Relaxed structures from a DFT study of Y on Ge's site in GeTe (R3m)

They can include metastable forms and reference structures, such as a clean host or a free molecule. Learned potentials proposed many of the starting structures, and made any amorphous part.

A periodic cell (Ge24Te25Y, charge +1), relaxed in r2SCAN+rVV10:
50
Lattice="0 0 -10.8076 10.4285 6.0209 -3.6025 0 -12.0418 -3.6025" pbc="T T T"
Ge 8.295 -4.859 -14.439
Ge 10.383 -1.163 -14.432
Te 4.183 -2.395 -12.953
Te 6.289 1.22 -12.955
Te 0.049 -9.585 -12.95
Te 2.114 -6.023 -12.942
Te 6.249 -6.027 -12.925
Te 8.353 -2.399 -12.938
Te 8.347 4.816 -12.896
Ge 4.156 -7.258 -10.853
Ge 6.124 -3.562 -10.918
Ge 10.413 -3.618 -10.903
Ge 8.312 -0.024 -10.864
Ge 2.079 -3.623 -10.836
Ge 4.186 -0.013 -10.833
Ge 6.219 3.588 -10.839
Ge 10.371 3.594 -10.838
Te 8.314 -4.781 -9.406
Te 2.163 -1.196 -9.351
Te 2.107 -8.42 -9.317
Te 0.032 -4.791 -9.316
Te 4.185 -4.804 -9.335
Te 6.275 -1.183 -9.337
Te 4.182 2.41 -9.297
Te 8.338 2.404 -9.324
Ge 10.409 1.063 -7.317
Ge 6.226 1.2 -7.252
Ge 8.323 4.804 -7.323
Ge 2.077 -6.033 -7.242
Ge 6.234 -6.03 -7.222
Ge 4.192 -2.474 -7.232
Ge 8.334 -2.42 -7.231
Ge 2.092 1.203 -7.219
Te 0.021 -7.224 -5.746
Te 4.203 -7.212 -5.749
Te 2.106 -3.614 -5.736
Te 6.297 -3.607 -5.712
Te 0.006 0.003 -5.719
Te 4.196 0.006 -5.713
Te 8.366 0.001 -5.734
Te 6.279 3.62 -5.729
Ge 4.276 2.465 -3.78
Ge 4.136 -4.837 -3.662
Ge 2.07 -1.214 -3.699
Ge 2.082 -8.42 -3.626
Ge 6.243 -1.211 -3.638
Ge 8.329 2.386 -3.62
Te 0.018 -2.455 -2.202
Te 2.125 1.225 -2.212
Y 0.013 0.001 -0.397

A periodic cell (Ge24Te25Y, charge -1), relaxed in r2SCAN+rVV10:
50
Lattice="0 0 -10.8076 10.4285 6.0209 -3.6025 0 -12.0418 -3.6025" pbc="T T T"
Ge 8.382 -4.819 -14.495
Ge 10.419 -1.162 -14.425
Te 0.043 -9.591 -12.858
Te 2.115 -6.026 -12.917
Te 6.267 -6.038 -12.895
Te 4.171 -2.39 -12.928
Te 8.353 -2.4 -12.912
Te 8.272 4.773 -12.863
Te 10.403 -6.034 -12.843
Te 6.234 1.201 -12.842
Ge 4.196 -7.257 -10.861
Ge 6.158 -3.57 -10.912
Ge 4.221 0.033 -10.915
Ge 8.306 0.017 -10.855
Ge 2.07 -3.579 -10.829
Ge 6.178 3.564 -10.819
Te 2.098 -8.444 -9.27
Te 0.013 -4.776 -9.301
Te 4.182 -4.807 -9.306
Te 8.283 -4.814 -9.325
Te 6.262 -1.177 -9.31
Te 8.335 2.427 -9.29
Te 2.142 -1.192 -9.249
Te 4.121 2.378 -9.234
Ge 8.385 4.839 -7.417
Ge 0.004 -9.662 -7.306
Ge 6.248 -6.063 -7.281
Ge 0.027 -2.367 -7.299
Ge 10.416 1.1 -7.314
Ge 2.089 1.202 -7.289
Ge 6.254 1.237 -7.266
Ge 2.094 -6.045 -7.238
Ge 4.199 -2.435 -7.225
Ge 8.358 -2.442 -7.221
Te 2.071 -10.845 -5.713
Te 0.015 -7.232 -5.724
Te 2.093 -3.606 -5.703
Te 6.296 -3.623 -5.7
Te 4.167 0.019 -5.668
Te 8.351 0.005 -5.698
Te 10.396 3.558 -5.723
Te 4.165 -7.237 -5.646
Te 6.271 3.616 -5.649
Y 10.402 6.001 -3.859
Ge 4.335 2.499 -3.795
Ge 2.142 -8.404 -3.704
Ge 4.166 -4.853 -3.652
Ge 2.061 -1.184 -3.705
Ge 8.301 2.414 -3.679
Ge 6.241 -1.181 -3.641

A periodic cell (Ge24Te25Y, charge -1), relaxed in r2SCAN+rVV10:
50
Lattice="0 0 -10.8076 10.4285 6.0209 -3.6025 0 -12.0418 -3.6025" pbc="T T T"
Ge 8.253 -4.887 -14.597
Ge 10.363 -1.087 -14.613
Te 0.079 -9.521 -12.852
Te 2.142 -5.985 -12.858
Te 6.309 -5.998 -12.855
Te 4.232 -2.393 -12.861
Te 6.34 1.23 -12.883
Te 8.4 -2.358 -12.846
Te 8.417 4.853 -12.774
Ge 2.014 -3.648 -11.076
Ge 6.163 -3.574 -11.081
Ge 8.277 -0.057 -11.102
Ge 4.111 -7.279 -11.035
Ge 10.358 -3.617 -11.04
Ge 4.179 -0.103 -11.034
Ge 6.185 3.566 -10.966
Ge 10.326 3.567 -10.991
Te 2.16 -8.38 -9.254
Te 8.39 -4.746 -9.29
Te 2.234 -1.201 -9.255
Te 6.317 -1.188 -9.257
Te 4.239 2.438 -9.254
Te 8.393 2.43 -9.256
Te 0.053 -4.774 -9.227
Te 4.237 -4.791 -9.246
Ge 8.283 -2.462 -7.479
Ge 10.421 1.091 -7.476
Ge 8.233 4.748 -7.485
Ge 2.05 -6.044 -7.437
Ge 6.143 -6.011 -7.428
Ge 4.242 -2.535 -7.411
Ge 2.037 1.171 -7.353
Ge 6.189 1.162 -7.427
Te 0.046 -7.193 -5.657
Te 4.239 -7.172 -5.678
Te 0.08 0.04 -5.659
Te 6.333 3.647 -5.685
Te 2.164 -3.6 -5.637
Te 6.324 -3.596 -5.626
Te 4.258 0.029 -5.648
Te 8.404 0.035 -5.642
Ge 4.099 -4.857 -3.897
Ge 4.173 2.4 -3.943
Ge 2.009 -8.385 -3.822
Ge 2.054 -1.274 -3.842
Ge 6.227 -1.233 -3.825
Ge 8.303 2.296 -3.837
Te 0.088 -2.413 -2.088
Te 2.168 1.246 -2.131
Y 0.084 0.042 -0.26

A periodic cell (Ge49Te50Y, charge +1), relaxed in r2SCAN+rVV10:
100
Lattice="10.4285 -6.0209 -7.205 0 12.0418 -7.205 10.4285 6.0209 7.205" pbc="T T T"
Ge 10.438 3.555 -10.877
Ge 8.328 7.153 -10.856
Ge 12.545 7.151 -10.855
Te 10.43 -1.138 -9.391
Te 8.338 2.462 -9.389
Te 12.523 2.462 -9.391
Te 6.248 6.061 -9.374
Te 10.43 6.068 -9.377
Te 14.615 6.061 -9.373
Te 4.183 9.687 -9.387
Te 8.338 9.681 -9.366
Te 12.525 9.682 -9.367
Te 16.676 9.685 -9.386
Ge 10.437 1.151 -7.264
Ge 8.378 4.764 -7.272
Ge 12.489 4.764 -7.272
Ge 10.436 8.323 -7.27
Ge 6.28 8.368 -7.259
Ge 14.591 8.367 -7.259
Ge 4.197 11.97 -7.225
Ge 8.348 11.971 -7.24
Ge 12.525 11.974 -7.244
Ge 16.669 11.97 -7.225
Te 10.43 -3.493 -5.819
Te 8.344 0.073 -5.778
Te 12.519 0.072 -5.777
Te 6.25 3.666 -5.781
Te 10.429 3.664 -5.791
Te 14.611 3.668 -5.782
Te 4.179 7.273 -5.788
Te 8.349 7.257 -5.789
Te 12.512 7.256 -5.788
Te 16.683 7.275 -5.789
Te 2.084 10.892 -5.764
Te 6.266 10.881 -5.763
Te 10.434 10.854 -5.773
Te 14.592 10.879 -5.763
Te 18.771 10.892 -5.761
Ge 4.336 2.427 -3.754
Ge 16.535 2.43 -3.756
Ge 6.279 -1.269 -3.653
Ge 14.595 -1.27 -3.655
Ge 2.095 5.973 -3.661
Ge 18.777 5.975 -3.66
Ge 4.19 9.58 -3.66
Ge 16.68 9.58 -3.658
Ge 10.435 13.04 -3.748
Ge 6.266 13.189 -3.661
Ge 14.607 13.19 -3.662
Ge 10.436 -1.205 -3.596
Ge 8.366 2.377 -3.621
Ge 12.502 2.377 -3.621
Ge 6.279 6.001 -3.63
Ge 10.435 5.972 -3.642
Ge 14.594 6.001 -3.632
Ge 8.344 9.559 -3.635
Ge 12.528 9.559 -3.634
Te 2.132 1.279 -2.242
Te 6.281 1.271 -2.174
Te 14.582 1.273 -2.178
Te 18.728 1.276 -2.236
Te 4.192 4.883 -2.194
Te 8.351 4.877 -2.166
Te 12.513 4.877 -2.167
Te 16.669 4.883 -2.194
Te 10.43 8.474 -2.16
Te 8.351 12.072 -2.2
Te 12.514 12.071 -2.199
Te 10.43 15.664 -2.241
Te 10.43 1.274 -2.143
Te 6.255 8.479 -2.147
Te 14.606 8.478 -2.146
Ge 6.248 3.554 -0.056
Ge 14.624 3.554 -0.056
Ge 4.179 7.186 -0.053
Ge 16.693 7.188 -0.054
Ge 10.437 10.787 -0.057
Ge 2.106 3.625 -0.038
Ge 10.438 3.571 -0.025
Ge 18.767 3.625 -0.04
Ge 8.344 7.18 -0.037
Ge 12.525 7.178 -0.036
Ge 6.271 10.782 -0.047
Ge 14.603 10.778 -0.046
Ge 8.338 14.398 -0.038
Ge 12.534 14.401 -0.034
Te 4.17 2.471 1.436
Te 8.328 2.466 1.42
Te 12.535 2.466 1.421
Te 16.694 2.469 1.433
Te 6.252 6.087 1.433
Te 10.429 6.083 1.436
Te 14.61 6.086 1.434
Te 8.361 9.687 1.43
Te 12.501 9.684 1.431
Te 10.43 13.302 1.427
Ge 8.315 4.745 3.515
Ge 12.555 4.748 3.515
Ge 10.434 8.389 3.525
Y 10.431 6.083 6.769

A periodic cell (Ge49Te50Y, charge +1), relaxed in r2SCAN+rVV10:
100
Lattice="10.4285 -6.0209 -7.205 0 12.0418 -7.205 10.4285 6.0209 7.205" pbc="T T T"
Ge 10.433 3.6 -10.862
Ge 8.341 7.231 -10.853
Ge 12.524 7.23 -10.853
Te 10.433 -1.195 -9.393
Te 8.348 2.409 -9.388
Te 12.52 2.41 -9.388
Te 6.258 6.019 -9.383
Te 10.431 6.024 -9.384
Te 14.608 6.02 -9.384
Te 4.183 9.632 -9.396
Te 8.348 9.646 -9.383
Te 12.518 9.645 -9.382
Te 16.683 9.63 -9.395
Ge 10.434 1.214 -7.256
Ge 8.372 4.829 -7.264
Ge 12.495 4.829 -7.266
Ge 6.269 8.423 -7.258
Ge 10.433 8.381 -7.266
Ge 14.598 8.424 -7.257
Ge 8.347 -2.375 -7.231
Ge 2.118 8.418 -7.232
Te 10.433 -3.59 -5.791
Te 8.345 0.021 -5.78
Te 12.521 0.02 -5.779
Te 6.263 3.62 -5.785
Te 10.436 3.619 -5.795
Te 14.604 3.62 -5.786
Te 4.19 7.221 -5.781
Te 8.351 7.219 -5.795
Te 12.516 7.218 -5.795
Te 16.679 7.223 -5.78
Te 2.107 10.832 -5.788
Te 6.275 10.828 -5.778
Te 10.434 10.83 -5.785
Te 14.593 10.83 -5.779
Te 18.758 10.835 -5.79
Ge 6.27 -1.202 -3.651
Ge 4.317 2.491 -3.736
Ge 16.548 2.491 -3.736
Ge 18.775 6.027 -3.65
Ge 10.434 13.071 -3.747
Ge 6.253 13.238 -3.652
Ge 14.615 13.239 -3.651
Ge 10.433 -1.173 -3.643
Ge 14.596 -1.203 -3.649
Ge 8.369 2.426 -3.627
Ge 12.497 2.426 -3.627
Ge 2.09 6.028 -3.65
Ge 6.278 6.04 -3.626
Ge 10.434 6.028 -3.63
Ge 14.591 6.039 -3.628
Ge 4.194 9.623 -3.643
Ge 8.34 9.611 -3.628
Ge 12.526 9.612 -3.63
Ge 16.673 9.624 -3.643
Te 2.134 1.232 -2.237
Te 6.28 1.223 -2.191
Te 10.434 1.218 -2.154
Te 14.585 1.222 -2.191
Te 18.73 1.231 -2.236
Te 4.196 4.832 -2.192
Te 8.355 4.829 -2.165
Te 12.514 4.83 -2.164
Te 16.671 4.831 -2.19
Te 6.264 8.432 -2.152
Te 10.433 8.431 -2.165
Te 14.602 8.43 -2.155
Te 8.35 12.02 -2.196
Te 12.518 12.02 -2.197
Te 10.434 15.6 -2.237
Ge 4.202 -0.017 -0.024
Ge 8.349 -0.004 -0.035
Ge 12.517 -0.002 -0.036
Ge 16.662 -0.015 -0.027
Ge 2.091 3.647 -0.025
Ge 6.252 3.611 -0.046
Ge 10.433 3.616 -0.036
Ge 14.611 3.61 -0.046
Ge 4.181 7.229 -0.04
Ge 8.351 7.229 -0.038
Ge 12.514 7.229 -0.038
Ge 16.684 7.229 -0.04
Ge 6.265 10.841 -0.042
Ge 14.601 10.839 -0.042
Ge 10.433 10.853 -0.049
Ge 8.322 14.441 -0.027
Te 4.176 2.411 1.43
Te 8.344 2.417 1.421
Te 12.521 2.418 1.422
Te 16.689 2.412 1.428
Te 6.266 6.021 1.422
Te 10.433 6.024 1.424
Te 14.598 6.019 1.422
Te 8.357 9.642 1.421
Te 12.509 9.642 1.423
Te 10.434 13.254 1.426
Ge 8.323 4.798 3.527
Ge 12.544 4.799 3.528
Ge 10.431 8.458 3.527
Y 10.434 6.024 6.767

A periodic cell (Ge24Te25Y, charge +1), relaxed in HSE06:
50
Lattice="0 0 -10.8076 10.4285 6.0209 -3.6025 0 -12.0418 -3.6025" pbc="T T T"
Ge 8.302 -4.86 -14.439
Ge 10.391 -1.176 -14.434
Te 0.045 -9.602 -12.963
Te 4.181 -2.398 -12.956
Te 6.286 1.218 -12.959
Te 2.116 -6.023 -12.946
Te 6.252 -6.024 -12.935
Te 8.352 -2.402 -12.946
Te 8.362 4.822 -12.913
Ge 6.121 -3.558 -10.915
Ge 10.415 -3.628 -10.898
Ge 8.316 -0.023 -10.861
Ge 4.157 -7.259 -10.847
Ge 2.083 -3.615 -10.822
Ge 4.179 -0.018 -10.818
Ge 6.23 3.593 -10.836
Ge 10.371 3.593 -10.838
Te 8.32 -4.79 -9.405
Te 2.135 -1.185 -9.364
Te 2.109 -8.425 -9.32
Te 0.027 -4.797 -9.326
Te 4.187 -4.807 -9.341
Te 6.277 -1.184 -9.342
Te 4.185 2.414 -9.307
Te 8.342 2.401 -9.33
Ge 10.412 1.053 -7.312
Ge 8.329 4.807 -7.322
Ge 2.075 -6.029 -7.235
Ge 6.241 -6.034 -7.207
Ge 4.18 -2.463 -7.231
Ge 8.345 -2.42 -7.221
Ge 2.091 1.206 -7.222
Ge 6.225 1.204 -7.243
Te 0.016 -7.227 -5.754
Te 4.2 -7.214 -5.756
Te 2.098 -3.609 -5.743
Te 6.294 -3.603 -5.722
Te 0.009 -0.002 -5.726
Te 4.19 0.011 -5.722
Te 8.365 -0.002 -5.74
Te 6.278 3.623 -5.739
Ge 4.285 2.469 -3.774
Ge 4.137 -4.832 -3.658
Ge 2.07 -1.211 -3.694
Ge 2.075 -8.422 -3.614
Ge 6.243 -1.212 -3.634
Ge 8.325 2.394 -3.609
Te 0.015 -2.446 -2.202
Te 2.118 1.218 -2.205
Y 0.015 0.009 -0.362

A periodic cell (Ge24Te25Y, charge -1), relaxed in HSE06:
50
Lattice="0 0 -10.8076 10.4285 6.0209 -3.6025 0 -12.0418 -3.6025" pbc="T T T"
Ge 8.403 -4.817 -14.483
Te 0.05 -9.6 -12.887
Te 2.12 -6.025 -12.941
Te 6.278 -6.037 -12.922
Te 4.178 -2.385 -12.942
Te 8.363 -2.405 -12.937
Te 8.259 4.763 -12.87
Te 6.235 1.205 -12.848
Ge 6.141 -3.562 -10.893
Ge 4.227 0.044 -10.907
Ge 4.205 -7.263 -10.836
Ge 0.001 -7.193 -10.801
Ge 2.066 -3.569 -10.805
Ge 8.315 0.023 -10.835
Ge 6.166 3.555 -10.803
Te 2.099 -8.459 -9.289
Te 0.013 -4.775 -9.317
Te 4.178 -4.804 -9.332
Te 8.277 -4.834 -9.35
Te 2.13 -1.173 -9.271
Te 6.263 -1.171 -9.331
Te 8.338 2.435 -9.314
Te 4.094 2.36 -9.218
Te 10.385 5.991 -9.23
Ge 8.399 4.84 -7.439
Ge 0.008 -9.686 -7.272
Ge 6.248 -6.066 -7.25
Ge 0.047 -2.353 -7.294
Ge 10.419 1.093 -7.299
Ge 2.074 1.192 -7.309
Ge 2.084 -6.043 -7.214
Ge 4.196 -2.42 -7.205
Ge 8.361 -2.443 -7.203
Ge 6.251 1.253 -7.239
Te 0.017 -7.229 -5.734
Te 4.165 -7.242 -5.662
Te 2.095 -3.596 -5.726
Te 6.299 -3.615 -5.712
Te 4.149 0.02 -5.685
Te 8.363 0.002 -5.726
Te 10.373 3.559 -5.736
Te 6.276 3.621 -5.644
Y 10.377 5.991 -3.865
Ge 4.38 2.517 -3.799
Ge 2.15 -8.411 -3.684
Ge 2.045 -1.18 -3.679
Ge 8.296 2.422 -3.664
Ge 4.177 -4.845 -3.631
Ge 6.245 -1.178 -3.618
Te 2.066 1.185 -2.107

A periodic cell (Ge24Te25Y, net moment 1 μB), relaxed in HSE06:
50
Lattice="0 0 -10.8076 10.4285 6.0209 -3.6025 0 -12.0418 -3.6025" pbc="T T T"
Ge 10.391 -1.147 -14.472
Ge 8.296 -4.843 -14.44
Ge 8.337 2.376 -14.408
Te 0.031 -9.588 -12.957
Te 6.28 1.205 -12.96
Te 2.089 -6.022 -12.916
Te 6.241 -6.023 -12.928
Te 4.173 -2.411 -12.927
Te 8.321 -2.41 -12.906
Te 8.349 4.817 -12.901
Ge 6.12 -3.528 -10.966
Ge 2.131 -3.617 -10.864
Ge 10.416 -3.612 -10.895
Ge 8.348 -0.025 -10.898
Ge 4.153 -7.242 -10.847
Ge 4.193 -0.034 -10.815
Ge 6.225 3.591 -10.829
Ge 10.386 3.58 -10.837
Te 8.309 -4.785 -9.4
Te 2.144 -1.205 -9.355
Te 2.096 -8.419 -9.319
Te 0.016 -4.811 -9.296
Te 4.161 -4.817 -9.291
Te 6.262 -1.206 -9.313
Te 4.18 2.41 -9.297
Te 8.336 2.391 -9.326
Ge 2.105 -5.994 -7.291
Ge 4.205 -2.476 -7.267
Ge 8.365 -2.374 -7.263
Ge 8.341 4.812 -7.319
Ge 6.23 -6.016 -7.203
Ge 2.098 1.208 -7.216
Ge 6.237 1.191 -7.243
Te 4.186 -7.21 -5.756
Te 0.001 -7.227 -5.721
Te 2.077 -3.635 -5.702
Te 6.273 -3.607 -5.693
Te 0.004 -0.001 -5.718
Te 4.188 -0.001 -5.716
Te 8.341 -0.014 -5.689
Te 6.272 3.618 -5.736
Ge 0.008 -4.983 -3.759
Ge 4.293 2.474 -3.79
Ge 4.155 -4.806 -3.694
Ge 2.083 -1.22 -3.69
Ge 6.292 -1.207 -3.688
Ge 2.071 -8.4 -3.61
Te 0.013 -2.458 -2.196
Te 2.116 1.218 -2.203
Y 0.006 0 -0.386

A periodic cell (Ge24Te25Y, charge +1), relaxed in DD-RSH-CAM:
50
Lattice="0 0 -10.8076 10.4285 6.0209 -3.6025 0 -12.0418 -3.6025" pbc="T T T"
Ge 8.297 -4.859 -14.45
Ge 10.389 -1.17 -14.446
Te 0.046 -9.596 -12.941
Te 2.114 -6.024 -12.931
Te 6.251 -6.026 -12.92
Te 4.177 -2.395 -12.945
Te 8.355 -2.404 -12.933
Te 6.286 1.22 -12.946
Te 8.357 4.82 -12.884
Ge 4.158 -7.258 -10.862
Ge 6.123 -3.557 -10.933
Ge 10.417 -3.633 -10.91
Ge 8.314 -0.025 -10.875
Ge 2.077 -3.615 -10.84
Ge 4.176 -0.015 -10.836
Ge 6.225 3.591 -10.848
Ge 10.371 3.589 -10.848
Te 8.308 -4.782 -9.396
Te 2.108 -8.422 -9.307
Te 0.029 -4.796 -9.308
Te 4.186 -4.803 -9.329
Te 2.144 -1.19 -9.34
Te 6.273 -1.184 -9.329
Te 4.184 2.412 -9.289
Te 8.338 2.401 -9.318
Ge 10.413 1.056 -7.33
Ge 6.225 1.204 -7.259
Ge 8.335 4.809 -7.335
Ge 2.076 -6.031 -7.249
Ge 6.239 -6.03 -7.225
Ge 4.185 -2.466 -7.242
Ge 8.34 -2.422 -7.238
Ge 2.095 1.206 -7.233
Te 0.017 -7.232 -5.741
Te 4.202 -7.213 -5.742
Te 2.099 -3.609 -5.729
Te 6.294 -3.603 -5.705
Te 0.008 0 -5.715
Te 4.192 0.009 -5.706
Te 8.366 -0.001 -5.727
Te 6.284 3.625 -5.725
Ge 4.284 2.47 -3.796
Ge 4.137 -4.834 -3.671
Ge 2.065 -1.207 -3.705
Ge 2.078 -8.424 -3.631
Ge 6.245 -1.212 -3.647
Ge 8.329 2.391 -3.624
Te 0.015 -2.46 -2.192
Te 2.13 1.226 -2.199
Y 0.015 0.005 -0.372

A periodic cell (Ge24Te25Y, charge -1), relaxed in DD-RSH-CAM:
50
Lattice="0 0 -10.8076 10.4285 6.0209 -3.6025 0 -12.0418 -3.6025" pbc="T T T"
Ge 8.391 -4.814 -14.508
Ge 10.421 -1.18 -14.437
Te 0.052 -9.619 -12.868
Te 2.114 -6.026 -12.912
Te 6.274 -6.036 -12.897
Te 4.175 -2.387 -12.918
Te 8.353 -2.404 -12.911
Te 8.286 4.779 -12.857
Te 6.236 1.203 -12.838
Ge 4.201 -7.26 -10.869
Ge 6.162 -3.572 -10.912
Ge 4.221 0.035 -10.921
Ge 8.307 0.019 -10.862
Ge 2.066 -3.567 -10.829
Ge 6.179 3.562 -10.828
Te 2.097 -8.451 -9.26
Te 0.011 -4.785 -9.299
Te 4.183 -4.812 -9.307
Te 8.284 -4.832 -9.313
Te 2.116 -1.165 -9.256
Te 6.263 -1.176 -9.305
Te 8.339 2.431 -9.289
Te 4.111 2.371 -9.223
Te 10.4 6 -9.236
Ge 8.393 4.841 -7.434
Ge 0.002 -9.673 -7.306
Ge 6.255 -6.06 -7.275
Ge 0.039 -2.367 -7.313
Ge 10.42 1.11 -7.316
Ge 2.085 1.201 -7.303
Ge 6.252 1.248 -7.27
Ge 2.09 -6.043 -7.239
Ge 4.184 -2.426 -7.239
Ge 8.365 -2.45 -7.222
Te 0.012 -7.231 -5.715
Te 2.09 -3.602 -5.699
Te 6.288 -3.614 -5.697
Te 4.155 0.016 -5.66
Te 8.356 0.007 -5.7
Te 10.382 3.568 -5.705
Te 4.168 -7.24 -5.644
Te 6.282 3.628 -5.639
Ge 4.346 2.501 -3.806
Y 10.385 5.996 -3.841
Ge 2.142 -8.408 -3.706
Ge 4.166 -4.849 -3.655
Ge 2.056 -1.188 -3.705
Ge 8.303 2.419 -3.679
Ge 6.244 -1.177 -3.648
Te 2.067 1.189 -2.094

A periodic cell (Ge24Te25Y, net moment 1 μB), relaxed in DD-RSH-CAM:
50
Lattice="0 0 -10.8076 10.4285 6.0209 -3.6025 0 -12.0418 -3.6025" pbc="T T T"
Ge 8.292 -4.843 -14.46
Ge 10.394 -1.144 -14.487
Te 0.031 -9.589 -12.932
Te 2.093 -6.025 -12.9
Te 6.239 -6.024 -12.908
Te 4.171 -2.409 -12.912
Te 8.328 -2.408 -12.897
Te 6.283 1.207 -12.94
Te 8.354 4.82 -12.871
Ge 6.142 -3.54 -10.967
Ge 4.156 -7.244 -10.875
Ge 2.113 -3.616 -10.887
Ge 10.418 -3.612 -10.916
Ge 8.34 -0.023 -10.918
Ge 10.382 3.577 -10.857
Ge 4.192 -0.033 -10.844
Ge 6.225 3.591 -10.846
Te 8.309 -4.784 -9.374
Te 2.096 -8.418 -9.297
Te 0.016 -4.808 -9.278
Te 4.167 -4.815 -9.284
Te 2.143 -1.206 -9.33
Te 6.262 -1.202 -9.296
Te 4.176 2.409 -9.283
Te 8.335 2.39 -9.305
Ge 2.102 -6.004 -7.298
Ge 4.21 -2.475 -7.283
Ge 8.358 -2.392 -7.285
Ge 6.238 1.194 -7.272
Ge 8.341 4.813 -7.334
Ge 6.232 -6.013 -7.232
Ge 2.099 1.209 -7.227
Te 0.002 -7.231 -5.707
Te 4.189 -7.21 -5.735
Te 2.082 -3.63 -5.693
Te 6.276 -3.609 -5.675
Te 0.004 -0.002 -5.705
Te 4.189 -0.002 -5.695
Te 8.345 -0.011 -5.682
Te 6.277 3.621 -5.721
Ge 0.008 -4.958 -3.761
Ge 4.277 2.465 -3.808
Ge 4.152 -4.813 -3.715
Ge 2.084 -1.218 -3.711
Ge 6.281 -1.204 -3.696
Ge 2.07 -8.401 -3.639
Ge 8.34 2.376 -3.63
Te 0.013 -2.458 -2.171
Te 2.116 1.218 -2.191
Y 0.003 0 -0.368
